Relaxed structures: MoSiC2

Biaxial strain was applied to MoSiC2 in the (001) plane. Positive strain is tensile. Indices refer to the conventional cell of the ordered crystal (P-4m2). The atoms and the rest of the lattice relaxed, so that the only stress is the imposed one.

MoSiC2 (P-4m2), +1% biaxial strain in the (001) plane, relaxed in PBE (ABINIT):
{"group": "P-4m2", "cell": {"a": 3.172, "c": 4.766}, "sites": [["C", "2g", 0, 0.5, 0.2286], ["Mo", "1d", 0, 0, 0.5], ["Si", "1b", 0.5, 0.5, 0]]}

MoSiC2 (P-4m2), +2% biaxial strain in the (001) plane, relaxed in PBE (ABINIT):
{"group": "P-4m2", "cell": {"a": 3.203, "c": 4.721}, "sites": [["C", "2g", 0, 0.5, 0.2297], ["Mo", "1d", 0, 0, 0.5], ["Si", "1b", 0.5, 0.5, 0]]}

MoSiC2 (P-4m2), +3% biaxial strain in the (001) plane, relaxed in PBE (ABINIT):
{"group": "P-4m2", "cell": {"a": 3.235, "c": 4.677}, "sites": [["C", "2g", 0, 0.5, 0.2308], ["Mo", "1d", 0, 0, 0.5], ["Si", "1b", 0.5, 0.5, 0]]}

MoSiC2 (P-4m2), +3% biaxial strain in the (001) plane, other dimensions held, relaxed in PBE (ABINIT):
{"group": "P-4m2", "cell": {"a": 3.235, "c": 4.81}, "sites": [["C", "2g", 0, 0.5, 0.2316], ["Mo", "1d", 0, 0, 0.5], ["Si", "1b", 0.5, 0.5, 0]]}
